Relaxed structures: TaNb2N3

A uniaxial stress strained TaNb2N3 along [001]. Positive strain is tensile. Indices refer to the conventional cell of the ordered crystal (P21/m). On the tetragonal axes of the simpler crystal in which Nb and Ta aren't told apart, [001] is of the type <201>. The atoms and the rest of the lattice relaxed, so that the only stress is the imposed one.

TaNb2N3 (P21/m), relaxed in r2SCAN (VASP):
{"group": "P2_1/m", "cell": {"a": 5.486, "b": 3.07, "c": 7.655, "beta": 92.33}, "sites": [["N", "2e", 0.1004, 0.75, 0.8161], ["N", "2e", 0.2198, 0.25, 0.5094], ["N", "2e", 0.4333, 0.75, 0.1582], ["Nb", "2e", 0.2258, 0.25, 0.0065], ["Nb", "2e", 0.4374, 0.75, 0.6523], ["Ta", "2e", 0.1076, 0.75, 0.3225]]}

TaNb2N3 (P21/m), -2% uniaxial strain along [001], relaxed in r2SCAN (VASP):
{"group": "P2_1/m", "cell": {"a": 5.588, "b": 3.073, "c": 7.504, "beta": 90.35}, "sites": [["N", "2e", 0.1108, 0.75, 0.8259], ["N", "2e", 0.2138, 0.25, 0.4993], ["N", "2e", 0.4425, 0.75, 0.1679], ["Nb", "2e", 0.2436, 0.25, 0.0171], ["Nb", "2e", 0.4251, 0.75, 0.6414], ["Ta", "2e", 0.0923, 0.75, 0.3094]]}

TaNb2N3 (P21/m), -2% uniaxial strain along [001], relaxed in PBEsol (VASP):
{"group": "P2_1/m", "cell": {"a": 5.477, "b": 3.078, "c": 7.441, "beta": 91.53}, "sites": [["N", "2e", 0.1018, 0.75, 0.8211], ["N", "2e", 0.2223, 0.25, 0.5065], ["N", "2e", 0.4346, 0.75, 0.1606], ["Nb", "2e", 0.2329, 0.25, 0.0083], ["Nb", "2e", 0.4331, 0.75, 0.6526], ["Ta", "2e", 0.1014, 0.75, 0.3206]]}

TaNb2N3 (P21/m), -1% uniaxial strain along [001], relaxed in r2SCAN (VASP):
{"group": "P2_1/m", "cell": {"a": 5.519, "b": 3.075, "c": 7.58, "beta": 92.14}, "sites": [["N", "2e", 0.103, 0.75, 0.8177], ["N", "2e", 0.2188, 0.25, 0.5075], ["N", "2e", 0.4346, 0.75, 0.1596], ["Nb", "2e", 0.228, 0.25, 0.0086], ["Nb", "2e", 0.4358, 0.75, 0.6504], ["Ta", "2e", 0.1046, 0.75, 0.3201]]}

TaNb2N3 (P21/m), -1% uniaxial strain along [001], relaxed in PBEsol (VASP):
{"group": "P2_1/m", "cell": {"a": 5.455, "b": 3.068, "c": 7.517, "beta": 91.61}, "sites": [["N", "2e", 0.1007, 0.75, 0.8202], ["N", "2e", 0.2226, 0.25, 0.5073], ["N", "2e", 0.4338, 0.75, 0.16], ["Nb", "2e", 0.2315, 0.25, 0.0073], ["Nb", "2e", 0.4338, 0.75, 0.6531], ["Ta", "2e", 0.1027, 0.75, 0.3216]]}

TaNb2N3 (P21/m), +1% uniaxial strain along [001], relaxed in r2SCAN (VASP):
{"group": "P2_1/m", "cell": {"a": 5.451, "b": 3.065, "c": 7.734, "beta": 92.48}, "sites": [["N", "2e", 0.0972, 0.75, 0.8146], ["N", "2e", 0.2214, 0.25, 0.5118], ["N", "2e", 0.4314, 0.75, 0.1562], ["Nb", "2e", 0.2234, 0.25, 0.0043], ["Nb", "2e", 0.4394, 0.75, 0.6553], ["Ta", "2e", 0.1107, 0.75, 0.3257]]}

TaNb2N3 (P21/m), +1% uniaxial strain along [001], relaxed in PBEsol (VASP):
{"group": "P2_1/m", "cell": {"a": 5.406, "b": 3.051, "c": 7.669, "beta": 91.83}, "sites": [["N", "2e", 0.0978, 0.75, 0.8182], ["N", "2e", 0.2241, 0.25, 0.5096], ["N", "2e", 0.4318, 0.75, 0.158], ["Nb", "2e", 0.2288, 0.25, 0.0051], ["Nb", "2e", 0.4358, 0.75, 0.6554], ["Ta", "2e", 0.106, 0.75, 0.3244]]}

TaNb2N3 (P21/m), +2% uniaxial strain along [001], relaxed in r2SCAN (VASP):
{"group": "P2_1/m", "cell": {"a": 5.383, "b": 3.069, "c": 7.81, "beta": 92.15}, "sites": [["N", "2e", 0.0898, 0.75, 0.8105], ["N", "2e", 0.227, 0.25, 0.5176], ["N", "2e", 0.4277, 0.75, 0.1496], ["Nb", "2e", 0.2187, 0.25, 0.9974], ["Nb", "2e", 0.444, 0.75, 0.6657], ["Ta", "2e", 0.1191, 0.75, 0.3338]]}

TaNb2N3 (P21/m), +2% uniaxial strain along [001], relaxed in PBEsol (VASP):
{"group": "P2_1/m", "cell": {"a": 5.381, "b": 3.043, "c": 7.745, "beta": 91.86}, "sites": [["N", "2e", 0.0957, 0.75, 0.8171], ["N", "2e", 0.2255, 0.25, 0.511], ["N", "2e", 0.4306, 0.75, 0.1566], ["Nb", "2e", 0.2275, 0.25, 0.0035], ["Nb", "2e", 0.4369, 0.75, 0.6574], ["Ta", "2e", 0.108, 0.75, 0.3263]]}

TaNb2N3 (P21/m), +2% uniaxial strain along [001], other dimensions held, relaxed in r2SCAN (VASP):
{"group": "P2_1/m", "cell": {"a": 5.487, "b": 3.069, "c": 7.811, "beta": 92.36}, "sites": [["N", "2e", 0.0938, 0.75, 0.8127], ["N", "2e", 0.2229, 0.25, 0.5139], ["N", "2e", 0.4291, 0.75, 0.1542], ["Nb", "2e", 0.2207, 0.25, 0.002], ["Nb", "2e", 0.4415, 0.75, 0.6585], ["Ta", "2e", 0.1144, 0.75, 0.3287]]}

TaNb2N3 (P21/m), +2% uniaxial strain along [001], other dimensions held, relaxed in PBEsol (VASP):
{"group": "P2_1/m", "cell": {"a": 5.43, "b": 3.059, "c": 7.746, "beta": 91.78}, "sites": [["N", "2e", 0.0962, 0.75, 0.8174], ["N", "2e", 0.2246, 0.25, 0.5098], ["N", "2e", 0.4306, 0.75, 0.1577], ["Nb", "2e", 0.2277, 0.25, 0.0043], ["Nb", "2e", 0.4362, 0.75, 0.6558], ["Ta", "2e", 0.1073, 0.75, 0.3251]]}
